Relaxed structures from a DFT study of Bi on Ga's site in Ga2O3 (C2/m)

They can include metastable forms and reference structures, such as a clean host or a free molecule. Learned potentials proposed many of the starting structures, and made any amorphous part.

A periodic cell (BiGa63O96, charge +1, atomic moments summing to 0.9 μB), relaxed in r2SCAN:
160
Lattice="0 -12.1589 0 10.8679 0 5.6456 -2.7772 -6.0795 11.2817" pbc="T T T"
O -0.317 -10.614 1.377
O -0.292 -7.595 1.379
O -0.292 -4.561 1.379
O -0.318 -1.544 1.376
Ga 0.602 -12.16 1.683
Ga 0.708 -9.111 1.664
Ga 0.708 -6.077 1.664
Ga 0.708 -3.045 1.664
O 3.567 -7.562 2.215
O 3.566 -4.598 2.215
O 3.474 -10.41 2.333
O 3.473 -1.75 2.332
O 1.21 -12.16 3.419
O 1.168 -9.119 3.44
O 1.187 -6.08 3.436
O 1.168 -3.042 3.44
Ga 4.047 -7.587 3.986
Ga 4.046 -4.574 3.986
O 5.029 -12.16 4.141
Ga 4.059 -10.592 4.088
Ga 4.058 -1.569 4.086
O 5.065 -9.088 4.305
O 5.053 -6.08 4.276
O 5.063 -3.073 4.305
Ga 0.818 -13.679 4.592
Ga 6.952 -12.16 4.608
Ga 0.82 -10.642 4.591
Ga 6.964 -9.097 4.625
Ga 0.823 -7.6 4.592
Ga 6.96 -6.08 4.603
Ga 0.822 -4.561 4.592
Ga 6.962 -3.063 4.626
O 2.695 -13.676 5.322
O 8.832 -12.16 5.304
O 2.696 -10.642 5.323
O 8.834 -9.111 5.307
O 2.71 -7.604 5.287
O 8.836 -6.081 5.299
O 2.709 -4.554 5.286
O 8.833 -3.05 5.307
O 0.645 -12.158 5.99
O 6.759 -10.649 5.999
O 0.65 -9.122 5.992
O 6.783 -7.592 6.006
O 0.658 -6.079 5.992
O 6.783 -4.568 6.006
O 0.649 -3.036 5.992
O 6.759 -1.511 6
Ga 2.515 -12.159 6.716
Ga 8.646 -10.634 6.697
Ga 2.524 -9.117 6.698
Ga 8.669 -7.596 6.702
Ga 2.541 -6.078 6.671
Ga 8.67 -4.566 6.701
Ga 2.523 -3.039 6.697
Ga 8.645 -1.527 6.697
O -1.691 -13.673 7.008
O 4.44 -12.155 6.981
O -1.691 -10.638 7.008
O 4.435 -9.117 7.028
O -1.666 -7.589 7.026
O 4.439 -6.076 7.025
O -1.666 -4.563 7.025
O 4.434 -3.034 7.029
Ga -0.69 -15.186 7.289
Ga 5.433 -13.672 7.316
Ga -0.696 -12.154 7.295
Ga 5.434 -10.637 7.315
Ga -0.689 -9.124 7.288
Ga 5.44 -7.596 7.3
Ga -0.657 -6.075 7.313
Ga 5.441 -4.554 7.3
O 2.164 -7.593 7.838
O 2.164 -4.564 7.838
O 2.164 -13.681 7.862
O 8.306 -12.16 7.851
O 2.164 -10.636 7.862
O 8.289 -9.117 7.854
O 8.306 -6.081 7.855
O 8.289 -3.045 7.854
O -0.224 -15.179 9.064
O 5.925 -13.67 9.079
O -0.217 -12.158 9.069
O 5.925 -10.646 9.079
O -0.224 -9.137 9.063
O 5.909 -7.595 9.073
O -0.205 -6.078 9.099
O 5.909 -4.561 9.073
Ga 2.663 -13.678 9.625
Ga 8.77 -12.162 9.627
Ga 2.664 -10.643 9.625
Ga 8.796 -9.128 9.617
Ga 2.682 -7.616 9.588
Ga 8.796 -6.083 9.62
Ga 2.682 -4.544 9.587
Ga 8.797 -3.038 9.616
O 3.664 -15.191 9.915
O 9.786 -13.672 9.9
O 3.659 -12.16 9.902
O 9.787 -10.652 9.9
O 3.664 -9.128 9.915
O 9.785 -7.605 9.914
O 3.628 -6.08 9.942
O 9.785 -4.561 9.914
Ga -0.621 -16.683 10.195
Ga 5.582 -15.192 10.228
Ga -0.591 -13.666 10.225
Ga 5.563 -12.159 10.245
Ga -0.591 -10.648 10.225
Ga 5.582 -9.124 10.228
Ga -0.621 -7.633 10.194
Ga 5.569 -6.079 10.232
O 1.308 -16.611 10.88
O 7.467 -15.188 10.925
O 1.318 -13.66 10.925
O 7.443 -12.158 10.934
O 1.318 -10.658 10.924
O 7.467 -9.129 10.925
O 1.308 -7.707 10.879
O 7.462 -6.079 10.923
O -0.743 -15.191 11.626
O 5.389 -13.679 11.635
O -0.743 -12.158 11.627
O 5.389 -10.638 11.634
O -0.743 -9.126 11.626
O 5.438 -7.621 11.61
O -0.867 -6.079 11.597
O 5.438 -4.538 11.611
Ga 1.159 -15.099 12.311
Ga 7.272 -13.676 12.329
Ga 1.149 -12.159 12.32
Ga 7.271 -10.639 12.329
Ga 1.158 -9.22 12.312
Ga 7.312 -7.597 12.313
Ga 7.311 -4.559 12.312
Bi 1.191 -6.081 12.45
O 3.075 -15.213 12.68
O 3.062 -12.159 12.653
O 3.073 -9.105 12.68
O 3.331 -6.08 12.695
Ga 4.208 -16.647 12.988
Ga 4.065 -13.671 12.952
Ga 4.065 -10.646 12.951
Ga 4.208 -7.672 12.987
O 6.9 -15.205 13.476
O 6.907 -12.158 13.486
O 6.899 -9.111 13.476
O 6.901 -6.079 13.471
O 4.547 -13.675 14.723
O 4.546 -10.643 14.723
O 4.574 -16.699 14.769
O 4.573 -7.621 14.769
Ga 7.361 -6.083 15.25
Ga 7.361 -15.192 15.254
Ga 7.376 -12.161 15.26
Ga 7.36 -9.131 15.253
O 8.356 -16.715 15.531
O 8.374 -13.681 15.542
O 8.374 -10.64 15.542
O 8.356 -7.608 15.531

A periodic cell (BiGa31O48, charge +2), relaxed in HSE06:
80
Lattice="7.5168 1.5199 -5.6385 -6.1282 7.5993 -0.0024 4.7396 7.5993 5.6432" pbc="T T T"
O 3.442 6.103 -5.286
Ga 5.287 3.01 -4.61
Ga 5.327 5.964 -4.608
O 7.196 3.046 -4.277
O 1.063 7.574 -4.263
Ga 8.215 4.543 -3.983
Ga 2.087 6.073 -3.993
Ga 1.974 9.11 -3.943
O 4.948 1.498 -3.451
O 4.945 4.522 -3.433
O 4.969 7.51 -3.376
O 2.562 3.053 -2.212
O 2.542 6.092 -2.214
O 8.695 7.583 -2.182
O 2.564 9.112 -2.216
O 2.563 12.144 -2.217
Ga 5.437 4.538 -1.67
Ga -0.644 6.068 -1.721
Ga -0.661 9.116 -1.716
Ga 5.466 7.569 -1.557
Ga 5.461 10.667 -1.558
O 6.425 9.119 -1.46
O 0.294 4.548 -1.372
O 6.432 6.048 -1.373
O 0.299 10.625 -1.383
O 6.426 12.191 -1.374
O 0.28 7.597 -1.339
Ga 2.138 1.569 -1.101
Ga 2.209 4.576 -1.065
Ga 2.212 10.638 -1.054
Ga 8.336 6.054 -1.039
Ga 2.211 7.6 -1.05
Ga 8.337 9.111 -1.043
O 4.102 4.569 -0.365
O -2.02 6.058 -0.385
O -2.025 9.14 -0.382
O 10.21 9.115 -0.354
O 4.08 13.666 -0.355
O 4.096 7.602 -0.339
O 4.094 10.635 -0.34
O 2.058 6.071 0.343
O 2.056 9.123 0.339
O 8.148 10.639 0.344
O 2.034 12.147 0.347
O 2.051 3.02 0.356
O -4.157 7.597 0.383
O 8.146 7.599 0.352
Bi -2.186 7.597 1.046
Ga -2.194 10.754 1.027
Ga 3.901 15.178 1.021
Ga 3.942 6.114 1.054
Ga 3.937 9.128 1.062
Ga 3.915 12.155 1.051
O -0.288 4.558 1.375
O 5.841 6.094 1.392
O -0.169 7.595 1.404
O 5.848 9.12 1.364
O -0.296 10.635 1.374
O 5.83 12.159 1.375
Ga 0.699 12.168 1.641
Ga 0.8 6.009 1.687
Ga 6.843 7.608 1.682
Ga 0.796 9.185 1.678
Ga 6.826 10.647 1.658
O 3.558 4.598 2.207
O 3.549 7.615 2.204
O 3.553 10.64 2.204
O 3.543 13.673 2.196
O -2.551 9.203 2.26
O 1.176 9.122 3.449
O 1.166 12.15 3.42
O 1.142 15.205 3.474
Ga 4.011 7.606 3.972
Ga 4.023 10.645 3.967
Ga -2.115 12.171 3.981
O 5.003 9.123 4.262
O -1.127 13.688 4.271
Ga 0.753 13.636 4.53
Ga 0.811 10.638 4.59
O 2.696 10.635 5.279

A periodic cell (BiGa31O48, charge +1, net moment 1 μB), relaxed in HSE06:
80
Lattice="7.5168 1.5199 -5.6385 -6.1282 7.5993 -0.0024 4.7396 7.5993 5.6432" pbc="T T T"
O 3.434 6.074 -5.286
Ga 5.303 3.004 -4.608
Ga 5.338 5.97 -4.607
O 7.21 3.051 -4.276
O 1.074 7.568 -4.268
Ga 8.229 4.548 -3.978
Ga 2.095 6.067 -3.988
Ga 1.994 9.108 -3.972
O 4.967 1.496 -3.451
O 4.964 4.503 -3.434
O 4.898 7.381 -3.321
O 2.551 3.051 -2.217
O 2.526 6.082 -2.208
O 8.718 7.577 -2.166
O 2.572 9.106 -2.232
O 2.554 12.149 -2.206
Ga 5.458 4.535 -1.673
Ga -0.67 6.063 -1.7
Ga -0.679 9.124 -1.698
Ga 5.463 7.547 -1.563
Ga 5.462 10.688 -1.568
O 6.416 9.118 -1.503
O 0.297 4.55 -1.374
O 0.275 7.597 -1.354
O 0.318 10.621 -1.384
O 6.45 6.041 -1.338
O 6.443 12.198 -1.349
Ga 2.167 1.554 -1.078
Ga 2.21 4.567 -1.061
Ga 2.204 7.598 -1.055
Ga 2.226 10.633 -1.061
Ga 8.349 6.054 -1.027
Ga 8.342 9.115 -1.048
O 4.121 4.576 -0.371
O -2.035 5.983 -0.404
O 10.227 9.113 -0.355
O -2.038 9.215 -0.405
O 4.097 13.663 -0.356
O 4.102 7.605 -0.334
O 4.107 10.641 -0.334
O 2.04 3.048 0.348
O 2.084 6.062 0.335
O -4.205 7.597 0.321
O 2.083 9.138 0.325
O 8.153 10.623 0.346
O 8.159 7.604 0.353
O 2.048 12.148 0.358
Ga 3.956 6.117 1.043
Ga -2.184 10.748 1.017
Ga 3.916 15.177 1.029
Bi -2.169 7.597 1.142
Ga 3.95 9.128 1.056
Ga 3.924 12.154 1.057
O 5.86 9.116 1.342
O -0.269 4.567 1.394
O 5.854 6.097 1.391
O -0.044 7.598 1.397
O -0.273 10.63 1.381
O 5.834 12.153 1.38
Ga 0.706 12.168 1.647
Ga 0.839 6.013 1.694
Ga 6.857 7.607 1.682
Ga 0.836 9.186 1.685
Ga 6.832 10.643 1.659
O 3.576 4.615 2.199
O 3.558 7.618 2.204
O 3.562 10.635 2.208
O 3.557 13.671 2.196
O -2.621 9.334 2.31
O 1.165 12.152 3.422
O 1.196 9.135 3.466
O 1.175 15.207 3.457
Ga 4.032 7.605 3.972
Ga 4.036 10.644 3.973
Ga -2.097 12.172 3.972
O 5.021 9.125 4.241
O -1.109 13.686 4.254
Ga 0.823 10.649 4.6
Ga 0.783 13.651 4.554
O 2.71 10.622 5.287

A periodic cell (BiGa31O48), relaxed in HSE06:
80
Lattice="7.5168 1.5199 -5.6385 -6.1282 7.5993 -0.0024 4.7396 7.5993 5.6432" pbc="T T T"
O 3.421 6.052 -5.287
Ga 5.312 2.998 -4.611
Ga 5.336 5.977 -4.593
O 7.218 3.052 -4.273
O 1.077 7.566 -4.269
Ga 8.235 4.551 -3.973
Ga 2.098 6.066 -3.985
Ga 2.013 9.106 -3.999
O 4.977 1.492 -3.454
O 4.972 4.477 -3.433
O 4.835 7.274 -3.281
O 2.531 3.052 -2.224
O 2.489 6.075 -2.201
O 2.569 9.1 -2.244
O 2.525 12.159 -2.193
O 8.731 7.57 -2.147
Ga 5.466 4.535 -1.674
Ga -0.691 6.058 -1.687
Ga -0.699 9.134 -1.688
Ga 5.447 7.529 -1.585
Ga 5.449 10.708 -1.594
O 6.399 9.118 -1.523
O 0.29 4.548 -1.377
O 0.256 7.6 -1.352
O 0.326 10.62 -1.385
O 6.455 6.039 -1.309
O 6.45 12.202 -1.334
Ga 2.178 1.543 -1.066
Ga 2.203 4.559 -1.058
Ga 2.189 7.597 -1.058
Ga 8.335 9.118 -1.057
Ga 2.231 10.63 -1.07
Ga 8.348 6.056 -1.015
O 4.128 4.585 -0.376
O -2.053 5.919 -0.428
O 10.234 9.109 -0.357
O -2.056 9.279 -0.432
O 4.105 13.659 -0.359
O 4.099 7.61 -0.335
O 4.112 10.647 -0.333
O 2.023 3.068 0.34
O 2.096 6.054 0.325
O -4.247 7.596 0.265
O 2.098 9.155 0.311
O 8.152 10.611 0.347
O 8.165 7.608 0.356
O 2.051 12.151 0.369
Ga 3.961 6.121 1.028
Ga 3.955 9.13 1.045
Ga -2.19 10.74 1.02
Ga 3.925 15.176 1.03
Ga 3.926 12.154 1.057
Bi -2.147 7.596 1.206
O 5.862 9.113 1.33
O -0.257 4.576 1.408
O 5.857 6.1 1.388
O 0.059 7.601 1.416
O -0.264 10.623 1.383
O 5.832 12.151 1.379
Ga 0.701 12.166 1.649
Ga 0.87 6.015 1.704
Ga 6.86 7.608 1.679
Ga 0.866 9.188 1.692
Ga 6.829 10.641 1.655
O 3.58 4.638 2.189
O 3.561 7.624 2.2
O 3.561 10.633 2.208
O 3.566 13.671 2.194
O -2.685 9.444 2.347
O 1.153 12.151 3.419
O 1.192 15.207 3.442
O 1.211 9.148 3.481
Ga 4.042 7.602 3.969
Ga 4.032 10.643 3.978
Ga -2.093 12.166 3.96
O 5.023 9.128 4.222
O -1.106 13.679 4.237
Ga 0.825 10.657 4.609
Ga 0.796 13.661 4.569
O 2.713 10.611 5.297

A periodic cell (BiGa31O48, charge +2), relaxed in DD-RSH-CAM:
80
Lattice="7.5168 1.5199 -5.6385 -6.1282 7.5993 -0.0024 4.7396 7.5993 5.6432" pbc="T T T"
O 3.451 6.107 -5.276
Ga 5.297 3.007 -4.614
Ga 5.333 5.958 -4.611
O 7.204 3.043 -4.286
O 1.074 7.576 -4.277
Ga 8.211 4.54 -3.985
Ga 2.084 6.075 -3.994
Ga 1.973 9.109 -3.943
O 4.997 1.496 -3.455
O 4.987 4.519 -3.436
O 5.018 7.52 -3.389
O 2.519 3.055 -2.211
O 2.503 6.094 -2.209
O 8.651 7.582 -2.181
O 2.517 9.113 -2.206
O 2.522 12.144 -2.214
Ga 5.442 4.54 -1.666
Ga -0.635 6.069 -1.72
Ga -0.65 9.118 -1.713
Ga 5.469 7.571 -1.563
Ga 5.463 10.662 -1.566
O 0.291 4.55 -1.361
O 6.423 6.05 -1.362
O 6.416 9.118 -1.422
O 0.292 10.628 -1.37
O 6.418 12.186 -1.364
O 0.277 7.597 -1.331
Ga 2.126 1.573 -1.103
Ga 2.204 4.579 -1.061
Ga 8.329 6.054 -1.035
Ga 2.206 7.601 -1.038
Ga 8.331 9.109 -1.037
Ga 2.205 10.641 -1.043
O 4.093 4.562 -0.375
O -2.026 6.07 -0.399
O 4.089 7.6 -0.352
O -2.031 9.126 -0.396
O 10.201 9.115 -0.367
O 4.088 10.636 -0.354
O 4.073 13.667 -0.368
O 2.061 3.014 0.367
O 2.063 6.07 0.358
O -4.144 7.597 0.401
O 8.156 7.599 0.367
O 2.061 9.124 0.357
O 8.16 10.64 0.357
O 2.041 12.148 0.359
Bi -2.178 7.596 1.034
Ga -2.188 10.759 1.025
Ga 3.925 12.156 1.043
Ga 3.91 15.177 1.015
Ga 3.945 6.118 1.051
Ga 3.941 9.13 1.058
O -0.281 4.554 1.363
O 5.846 6.093 1.38
O -0.178 7.595 1.398
O 5.852 9.123 1.361
O -0.289 10.636 1.363
O 5.84 12.162 1.362
Ga 0.693 12.168 1.638
Ga 0.784 6.013 1.684
Ga 6.833 7.608 1.677
Ga 0.782 9.178 1.679
Ga 6.821 10.649 1.653
O 3.599 4.599 2.204
O 3.596 7.617 2.202
O -2.502 9.192 2.247
O 3.598 10.644 2.2
O 3.59 13.672 2.191
O 1.123 12.148 3.423
O 1.134 9.122 3.453
O 1.096 15.205 3.476
Ga 4.018 7.606 3.976
Ga 4.028 10.648 3.97
Ga -2.11 12.167 3.983
O 4.994 9.127 4.274
O -1.135 13.685 4.277
Ga 0.74 13.632 4.53
Ga 0.805 10.634 4.595
O 2.689 10.641 5.269

A periodic cell (BiGa31O48, charge +1, net moment 1 μB), relaxed in DD-RSH-CAM:
80
Lattice="7.5168 1.5199 -5.6385 -6.1282 7.5993 -0.0024 4.7396 7.5993 5.6432" pbc="T T T"
O 3.439 6.072 -5.277
Ga 5.312 3.005 -4.614
Ga 5.342 5.968 -4.614
O 7.218 3.049 -4.284
O 1.082 7.569 -4.278
Ga 8.225 4.547 -3.979
Ga 2.09 6.068 -3.988
Ga 1.989 9.107 -3.972
O 5.011 1.497 -3.455
O 5.007 4.503 -3.437
O 4.946 7.391 -3.333
O 2.511 3.054 -2.214
O 2.491 6.084 -2.203
O 8.679 7.577 -2.164
O 2.527 9.106 -2.223
O 2.519 12.146 -2.202
Ga 5.463 4.537 -1.669
Ga -0.664 6.062 -1.7
Ga -0.672 9.126 -1.696
Ga 5.465 7.549 -1.563
Ga 5.463 10.685 -1.569
O 6.41 9.117 -1.475
O 0.29 4.55 -1.366
O 0.311 10.623 -1.374
O 6.444 6.043 -1.329
O 0.267 7.597 -1.342
O 6.435 12.194 -1.339
Ga 2.158 1.557 -1.077
Ga 2.202 4.569 -1.053
Ga 2.217 10.632 -1.051
Ga 8.343 6.054 -1.024
Ga 2.198 7.597 -1.046
Ga 8.339 9.114 -1.04
O 4.113 4.573 -0.38
O -2.043 5.986 -0.417
O 10.222 9.114 -0.365
O -2.046 9.213 -0.419
O 4.09 13.666 -0.368
O 4.096 7.602 -0.342
O 4.1 10.641 -0.344
O 2.089 6.062 0.349
O -4.202 7.597 0.328
O 2.088 9.138 0.34
O 2.047 3.048 0.358
O 8.17 7.604 0.365
O 8.164 10.623 0.359
O 2.055 12.151 0.368
Ga 3.961 6.116 1.039
Ga 3.956 9.128 1.049
Ga -2.178 10.749 1.011
Ga 3.932 12.154 1.049
Ga 3.925 15.177 1.022
Bi -2.166 7.597 1.119
O 5.865 9.117 1.338
O -0.262 4.564 1.382
O 5.86 6.097 1.38
O -0.048 7.598 1.405
O -0.266 10.633 1.369
O 5.842 12.153 1.369
Ga 0.703 12.169 1.645
Ga 0.828 6.013 1.694
Ga 6.85 7.608 1.676
Ga 0.826 9.184 1.686
Ga 6.827 10.643 1.656
O 3.618 4.613 2.196
O 3.599 7.619 2.201
O 3.603 10.637 2.204
O 3.6 13.671 2.19
O -2.573 9.324 2.299
O 1.125 12.151 3.425
O 1.158 9.135 3.468
O 1.133 15.207 3.457
Ga 4.038 7.605 3.974
Ga 4.041 10.644 3.975
Ga -2.09 12.17 3.974
O 5.013 9.126 4.253
O -1.116 13.685 4.261
Ga 0.815 10.647 4.606
Ga 0.773 13.649 4.555
O 2.703 10.625 5.277

A periodic cell (BiGa31O48), relaxed in DD-RSH-CAM:
80
Lattice="7.5168 1.5199 -5.6385 -6.1282 7.5993 -0.0024 4.7396 7.5993 5.6432" pbc="T T T"
O 3.424 6.048 -5.277
Ga 5.32 2.999 -4.616
Ga 5.339 5.972 -4.6
O 7.225 3.051 -4.282
O 1.083 7.565 -4.281
Ga 8.231 4.549 -3.974
Ga 2.091 6.066 -3.985
Ga 2.005 9.105 -4.001
O 5.02 1.493 -3.459
O 5.015 4.476 -3.436
O 4.884 7.282 -3.29
O 2.491 3.057 -2.221
O 2.461 6.079 -2.197
O 2.523 9.099 -2.237
O 2.5 12.151 -2.192
O 8.693 7.569 -2.146
Ga 5.471 4.537 -1.669
Ga -0.687 6.055 -1.688
Ga -0.692 9.137 -1.687
Ga 5.45 7.529 -1.581
Ga 5.45 10.705 -1.592
O 6.392 9.117 -1.498
O 0.285 4.549 -1.369
O 0.32 10.622 -1.375
O 6.452 6.039 -1.301
O 0.246 7.599 -1.339
O 6.443 12.198 -1.32
Ga 2.168 1.547 -1.066
Ga 2.222 10.628 -1.06
Ga 2.197 4.562 -1.05
Ga 8.344 6.053 -1.012
Ga 2.183 7.596 -1.049
Ga 8.332 9.118 -1.048
O -2.066 9.287 -0.452
O 4.12 4.584 -0.383
O -2.064 5.911 -0.446
O 10.228 9.111 -0.367
O 4.097 13.661 -0.371
O 4.094 7.606 -0.341
O 4.104 10.647 -0.342
O 2.029 3.071 0.35
O 2.103 6.054 0.339
O -4.249 7.596 0.269
O 2.105 9.155 0.326
O 8.175 7.606 0.367
O 8.162 10.609 0.361
O 2.059 12.154 0.378
Ga 3.966 6.121 1.026
Ga 3.961 9.13 1.039
Ga -2.186 10.744 1.014
Ga 3.933 12.153 1.049
Ga 3.932 15.176 1.024
Bi -2.145 7.596 1.179
O 5.865 9.115 1.327
O -0.249 4.572 1.396
O 5.863 6.101 1.377
O 0.059 7.601 1.428
O -0.254 10.627 1.371
O 5.838 12.151 1.37
Ga 0.698 12.168 1.645
Ga 0.861 6.016 1.703
Ga 6.853 7.609 1.671
Ga 0.858 9.187 1.694
Ga 6.824 10.642 1.652
O 3.623 4.637 2.188
O 3.6 7.626 2.198
O 3.602 10.635 2.205
O 3.607 13.669 2.188
O -2.637 9.436 2.338
O 1.111 12.15 3.421
O 1.15 15.209 3.439
O 1.172 9.148 3.484
Ga 4.049 7.604 3.973
Ga 4.037 10.645 3.98
Ga -2.084 12.164 3.964
O 5.014 9.13 4.237
O -1.113 13.679 4.246
Ga 0.816 10.657 4.616
Ga 0.785 13.66 4.569
O 2.705 10.612 5.287
